Relaxed structures: TiTaNb2N4

Films of TiTaNb2N4 with (110) faces were cut to different thicknesses. Each has the bulk's composition, and bare surfaces. The in-plane lattice was held at the bulk's, and all atoms relaxed.

TiTaNb2N4 (P4mm), relaxed in PBEsol:
{"group": "P4mm", "cell": {"a": 3.049, "c": 8.806}, "sites": [["N", "1a", 0, 0, 0.4925], ["N", "1a", 0, 0, 0.9856], ["N", "1b", 0.5, 0.5, 0.2648], ["N", "1b", 0.5, 0.5, 0.7545], ["Nb", "1a", 0, 0, 0.2449], ["Nb", "1b", 0.5, 0.5, 0.0166], ["Ta", "1a", 0, 0, 0.7349], ["Ti", "1b", 0.5, 0.5, 0.5064]]}

TiTaNb2N4 (P4mm), relaxed in r2SCAN+D3(BJ)-ATM:
{"group": "P4mm", "cell": {"a": 3.053, "c": 8.902}, "sites": [["N", "1a", 0, 0, 0.4919], ["N", "1a", 0, 0, 0.9824], ["N", "1b", 0.5, 0.5, 0.267], ["N", "1b", 0.5, 0.5, 0.7558], ["Nb", "1a", 0, 0, 0.2431], ["Nb", "1b", 0.5, 0.5, 0.02], ["Ta", "1a", 0, 0, 0.7327], ["Ti", "1b", 0.5, 0.5, 0.5072]]}

The (110) surface of TiTaNb2N4 (P4mm), 4.3 Å film, relaxed in r2SCAN:
16
Lattice="8.9229 0 0 0 4.3257 0 0 0 15.1562" pbc="T T F"
N 0.035 2.163 6.276
N 2.272 0 6.408
N 6.638 0 6.384
N 4.432 2.163 6.502
Ti 4.491 0 6.622
Nb 8.879 0 6.64
Ta 2.202 2.163 6.629
Nb 6.741 2.163 6.612
Ta 2.202 0 8.528
Nb 6.741 0 8.544
Ti 4.491 2.163 8.534
Nb 8.879 2.163 8.516
N 4.432 0 8.655
N 2.272 2.163 8.748
N 6.638 2.163 8.772
N 0.035 0 8.881

The (110) surface of TiTaNb2N4 (P4mm), 4.3 Å film, relaxed in PBEsol:
16
Lattice="8.8041 0 0 0 4.3128 0 0 0 15.1562" pbc="T T F"
N 0.024 2.156 6.346
N 2.243 0 6.42
N 6.556 0 6.395
N 4.38 2.156 6.47
Ti 4.436 0 6.626
Nb 8.761 0 6.623
Ta 2.207 2.156 6.623
Nb 6.61 2.156 6.612
Ta 2.207 0 8.533
Nb 6.61 0 8.545
Ti 4.436 2.156 8.53
Nb 8.761 2.156 8.534
N 4.38 0 8.686
N 2.243 2.156 8.737
N 0.024 0 8.81
N 6.556 2.156 8.761

The (110) surface of TiTaNb2N4 (P4mm), 4.3 Å film, relaxed in r2SCAN+D3(BJ)-ATM:
16
Lattice="8.903 0 0 0 4.3181 0 0 0 15.1562" pbc="T T F"
N 0.034 2.159 6.277
N 2.268 0 6.407
N 6.623 0 6.383
N 4.423 2.159 6.498
Ti 4.481 0 6.622
Nb 8.86 0 6.64
Ta 2.2 2.159 6.629
Nb 6.722 2.159 6.612
Ta 2.2 0 8.527
Nb 6.722 0 8.544
Ti 4.481 2.159 8.534
Nb 8.86 2.159 8.516
N 4.423 0 8.658
N 2.268 2.159 8.749
N 6.623 2.159 8.773
N 0.034 0 8.879

The (110) surface of TiTaNb2N4 (P4mm), 6.5 Å film, relaxed in r2SCAN:
24
Lattice="8.9229 0 0 0 4.3257 0 0 0 17.3125" pbc="T T F"
N 6.609 0 6.349
N 2.296 0 6.394
N 0.071 2.163 6.365
N 4.434 2.163 6.409
Nb 8.763 0 6.645
Nb 6.748 2.163 6.647
Ti 4.476 0 6.672
Ta 2.351 2.163 6.661
N 0.334 0 8.656
Ta 2.409 0 8.656
N 4.625 0 8.656
Nb 6.743 0 8.656
N 2.035 2.163 8.656
Ti 4.32 2.163 8.656
N 6.352 2.163 8.656
Nb 8.766 2.163 8.656
Ti 4.476 0 10.64
Nb 8.763 0 10.667
Ta 2.351 2.163 10.652
Nb 6.748 2.163 10.666
N 2.296 0 10.918
N 0.071 2.163 10.948
N 4.434 2.163 10.904
N 6.609 0 10.963

The (110) surface of TiTaNb2N4 (P4mm), 6.5 Å film, relaxed in PBEsol:
24
Lattice="8.8041 0 0 0 4.3128 0 0 0 17.3125" pbc="T T F"
N 2.245 0 6.394
N 6.542 0 6.371
N 0.045 2.156 6.373
N 4.393 2.156 6.428
Nb 8.699 0 6.635
Nb 6.628 2.156 6.636
Ti 4.405 0 6.674
Ta 2.292 2.156 6.653
N 0.269 0 8.656
Ta 2.352 0 8.656
N 4.552 0 8.656
Nb 6.655 0 8.656
N 2.025 2.156 8.656
Ti 4.303 2.156 8.656
N 6.328 2.156 8.656
Nb 8.665 2.156 8.656
Ti 4.405 0 10.638
Nb 8.699 0 10.678
Ta 2.292 2.156 10.659
Nb 6.628 2.156 10.676
N 2.245 0 10.918
N 6.542 0 10.941
N 0.045 2.156 10.94
N 4.393 2.156 10.884

The (110) surface of TiTaNb2N4 (P4mm), 6.5 Å film, relaxed in r2SCAN+D3(BJ)-ATM:
24
Lattice="8.903 0 0 0 4.3181 0 0 0 17.3125" pbc="T T F"
N 2.288 0 6.395
N 6.593 0 6.35
N 0.071 2.159 6.364
N 4.425 2.159 6.411
Nb 8.746 0 6.646
Nb 6.731 2.159 6.647
Ti 4.465 0 6.675
Ta 2.342 2.159 6.662
N 0.331 0 8.656
Ta 2.403 0 8.656
N 4.616 0 8.656
Nb 6.731 0 8.656
N 2.031 2.159 8.656
Ti 4.312 2.159 8.656
N 6.341 2.159 8.656
Nb 8.747 2.159 8.656
Ti 4.465 0 10.638
Nb 8.746 0 10.667
Ta 2.342 2.159 10.651
Nb 6.731 2.159 10.666
N 2.288 0 10.917
N 0.071 2.159 10.949
N 4.425 2.159 10.902
N 6.593 0 10.962

The (110) surface of TiTaNb2N4 (P4mm), 8.6 Å film, relaxed in r2SCAN:
32
Lattice="8.9229 0 0 0 4.3257 0 0 0 19.4687" pbc="T T F"
N 6.614 0 6.238
N 0.013 2.163 6.171
N 2.276 0 6.37
N 4.421 2.163 6.519
Ti 4.556 0 6.646
Nb 8.787 0 6.573
Ta 2.162 2.163 6.619
Nb 6.705 2.163 6.582
Nb 6.64 0 8.539
Nb 0.092 2.163 8.492
Ta 2.184 0 8.557
N 4.405 0 8.631
N 8.894 0 8.705
N 2.349 2.163 8.702
Ti 4.547 2.163 8.698
N 6.738 2.163 8.673
N 2.349 0 10.767
Ti 4.547 0 10.771
N 6.738 0 10.796
N 4.405 2.163 10.838
N 8.894 2.163 10.763
Ta 2.184 2.163 10.912
Nb 6.64 2.163 10.93
Nb 0.092 0 10.977
Ta 2.162 0 12.849
Ti 4.556 2.163 12.822
N 4.421 0 12.95
Nb 6.705 0 12.887
Nb 8.787 2.163 12.896
N 2.276 2.163 13.099
N 6.614 2.163 13.231
N 0.013 0 13.298

The (110) surface of TiTaNb2N4 (P4mm), 8.6 Å film, relaxed in PBEsol:
32
Lattice="8.8041 0 0 0 4.3128 0 0 0 19.4687" pbc="T T F"
N 0.027 2.156 6.216
N 2.241 0 6.348
N 6.547 0 6.292
N 4.376 2.156 6.487
Ti 4.434 0 6.648
Nb 8.75 0 6.59
Ta 2.203 2.156 6.62
Nb 6.61 2.156 6.596
Nb 8.786 2.156 8.522
Ta 2.218 0 8.566
N 4.397 0 8.641
Nb 6.594 0 8.553
N 0.018 0 8.706
N 2.239 2.156 8.689
Ti 4.421 2.156 8.684
N 6.573 2.156 8.684
N 2.239 0 10.78
Ti 4.421 0 10.785
N 6.573 0 10.784
N 0.018 2.156 10.762
N 4.397 2.156 10.828
Nb 8.786 0 10.946
Ta 2.218 2.156 10.902
Nb 6.594 2.156 10.915
Ta 2.203 0 12.849
Ti 4.434 2.156 12.82
Nb 6.61 0 12.872
Nb 8.75 2.156 12.878
N 4.376 0 12.982
N 2.241 2.156 13.12
N 6.547 2.156 13.177
N 0.027 0 13.252

The (110) surface of TiTaNb2N4 (P4mm), 8.6 Å film, relaxed in r2SCAN+D3(BJ)-ATM:
32
Lattice="8.903 0 0 0 4.3181 0 0 0 19.4687" pbc="T T F"
N 6.601 0 6.244
N 0.015 2.159 6.175
N 2.273 0 6.371
N 4.412 2.159 6.521
Nb 8.775 0 6.579
Ta 2.162 2.159 6.623
Nb 6.69 2.159 6.587
Ti 4.541 0 6.651
Nb 6.621 0 8.543
Nb 0.089 2.159 8.497
Ta 2.179 0 8.561
N 4.393 0 8.635
N 8.871 0 8.709
N 2.343 2.159 8.703
Ti 4.538 2.159 8.701
N 6.721 2.159 8.677
N 2.343 0 10.765
Ti 4.538 0 10.768
N 6.721 0 10.792
N 4.393 2.159 10.834
N 8.871 2.159 10.76
Ta 2.179 2.159 10.907
Nb 6.621 2.159 10.926
Nb 0.089 0 10.972
Ta 2.162 0 12.845
Ti 4.541 2.159 12.818
N 4.412 0 12.947
Nb 6.69 0 12.881
Nb 8.775 2.159 12.89
N 2.273 2.159 13.097
N 6.601 2.159 13.225
N 0.015 0 13.294

The (110) surface of TiTaNb2N4 (P4mm), 10.8 Å film, relaxed in r2SCAN:
40
Lattice="8.9229 0 0 0 4.3257 0 0 0 21.6249" pbc="T T F"
N 0.095 2.163 6.237
N 2.28 0 6.269
N 6.686 0 6.372
N 4.429 2.163 6.512
Nb 0.06 0 6.603
Ta 2.278 2.163 6.63
Nb 6.824 2.163 6.62
Ti 4.374 0 6.672
Ta 2.355 0 8.558
Nb 6.758 0 8.642
Nb 8.77 2.163 8.551
N 0.156 0 8.676
N 4.545 0 8.67
N 2.125 2.163 8.665
Ti 4.355 2.163 8.749
N 6.514 2.163 8.659
N 2.202 0 10.812
Ti 4.4 0 10.812
N 6.512 0 10.812
Nb 8.7 0 10.812
N 0.053 2.163 10.812
Ta 2.352 2.163 10.812
N 4.508 2.163 10.812
Nb 6.681 2.163 10.812
N 0.156 0 12.949
Ti 4.355 2.163 12.876
N 4.545 0 12.955
Nb 6.758 0 12.983
N 2.125 2.163 12.96
N 6.514 2.163 12.966
Ta 2.355 0 13.066
Nb 8.77 2.163 13.074
Nb 0.06 0 15.022
Ti 4.374 0 14.953
Ta 2.278 2.163 14.995
Nb 6.824 2.163 15.005
N 4.429 2.163 15.113
N 6.686 0 15.253
N 2.28 0 15.356
N 0.095 2.163 15.388

The (110) surface of TiTaNb2N4 (P4mm), 10.8 Å film, relaxed in PBEsol:
40
Lattice="8.8041 0 0 0 4.3128 0 0 0 21.6249" pbc="T T F"
N 6.563 0 6.349
N 0.041 2.156 6.28
N 2.239 0 6.37
N 4.389 2.156 6.493
Nb 8.771 0 6.642
Nb 6.626 2.156 6.642
Ti 4.401 0 6.684
Ta 2.234 2.156 6.657
Ta 2.336 0 8.626
Nb 6.662 0 8.639
Nb 8.688 2.156 8.605
N 0.131 0 8.685
N 4.491 0 8.678
N 2.13 2.156 8.683
Ti 4.311 2.156 8.711
N 6.463 2.156 8.67
N 2.173 0 10.812
Ti 4.35 0 10.812
N 6.486 0 10.812
Nb 8.657 0 10.812
N 0.083 2.156 10.812
Ta 2.317 2.156 10.812
N 4.459 2.156 10.812
Nb 6.603 2.156 10.812
N 0.131 0 12.94
N 4.491 0 12.947
N 2.13 2.156 12.942
Ti 4.311 2.156 12.914
Ta 2.336 0 12.999
Nb 6.662 0 12.986
N 6.463 2.156 12.955
Nb 8.688 2.156 13.02
Ti 4.401 0 14.941
Nb 8.771 0 14.983
Ta 2.234 2.156 14.968
Nb 6.626 2.156 14.983
N 4.389 2.156 15.132
N 2.239 0 15.255
N 6.563 0 15.276
N 0.041 2.156 15.345

The (110) surface of TiTaNb2N4 (P4mm), 10.8 Å film, relaxed in r2SCAN+D3(BJ)-ATM:
40
Lattice="8.903 0 0 0 4.3181 0 0 0 21.6249" pbc="T T F"
N 0.092 2.159 6.243
N 2.275 0 6.278
N 6.666 0 6.375
N 4.423 2.159 6.517
Nb 0.054 0 6.611
Ta 2.273 2.159 6.635
Nb 6.799 2.159 6.626
Ti 4.373 0 6.679
Ta 2.351 0 8.565
Nb 6.744 0 8.647
Nb 8.752 2.159 8.558
N 0.157 0 8.681
N 4.537 0 8.675
N 2.12 2.159 8.669
N 6.499 2.159 8.664
Ti 4.345 2.159 8.752
N 2.194 0 10.812
Ti 4.389 0 10.812
N 6.498 0 10.812
Nb 8.684 0 10.812
N 0.057 2.159 10.812
Ta 2.346 2.159 10.812
N 4.499 2.159 10.812
Nb 6.668 2.159 10.812
N 0.157 0 12.944
N 4.537 0 12.95
Ti 4.345 2.159 12.872
Nb 6.744 0 12.978
N 2.12 2.159 12.956
N 6.499 2.159 12.961
Ta 2.351 0 13.059
Nb 8.752 2.159 13.067
Ti 4.373 0 14.946
Nb 0.054 0 15.014
Ta 2.273 2.159 14.989
Nb 6.799 2.159 14.999
N 4.423 2.159 15.108
N 2.275 0 15.347
N 6.666 0 15.25
N 0.092 2.159 15.382
